Relaxed structures: Ba2IrPtO6

In Ba2IrPtO6, every Ba atom was replaced by Ca or Sr. Each began in the structure of Ba2IrPtO6, and the atoms and the lattice relaxed within its symmetry.

Ba2IrPtO6 (P-3m1), unstable to distortion according to a learned potential, relaxed in PBEsol (VASP):
{"group": "P-3m1", "cell": {"a": 5.583, "c": 5.537}, "sites": [["Ba", "2d", "1/3", "2/3", 0.257], ["Ir", "1a", 0, 0, 0], ["O", "6i", 0.153, 0.3059, 0.7483], ["Pt", "1b", 0, 0, 0.5]]}

Ba2IrPtO6 (P-3m1), unstable to distortion according to a learned potential, relaxed in r2SCAN (VASP):
{"group": "P-3m1", "cell": {"a": 5.658, "c": 5.522}, "sites": [["Ba", "2d", "1/3", "2/3", 0.2579], ["Ir", "1a", 0, 0, 0], ["O", "6i", 0.1526, 0.3052, 0.7478], ["Pt", "1b", 0, 0, 0.5]]}

Ca2IrPtO6 (P-3m1), unstable to distortion according to a learned potential, relaxed in r2SCAN (VASP):
{"group": "P-3m1", "cell": {"a": 5.194, "c": 5.614}, "sites": [["Ca", "2d", "1/3", "2/3", 0.2555], ["Ir", "1a", 0, 0, 0], ["O", "6i", 0.162, 0.3241, 0.7479], ["Pt", "1b", 0, 0, 0.5]]}

Sr2IrPtO6 (P-3m1), unstable to distortion according to a learned potential, relaxed in r2SCAN (VASP):
{"group": "P-3m1", "cell": {"a": 5.414, "c": 5.545}, "sites": [["Ir", "1a", 0, 0, 0], ["O", "6i", 0.1582, 0.3163, 0.7475], ["Pt", "1b", 0, 0, 0.5], ["Sr", "2d", "1/3", "2/3", 0.2602]]}

Ca2IrPtO6 (P-3m1), held on the lattice of Ba2IrPtO6, spin-polarized, relaxed in PBEsol (VASP):
{"group": "P-3m1", "cell": {"a": 5.583, "c": 5.537}, "sites": [["Ca", "2d", "1/3", "2/3", 0.2909], ["Ir", "1a", 0, 0, 0], ["O", "6i", 0.154, 0.308, 0.7451], ["Pt", "1b", 0, 0, 0.5]]}
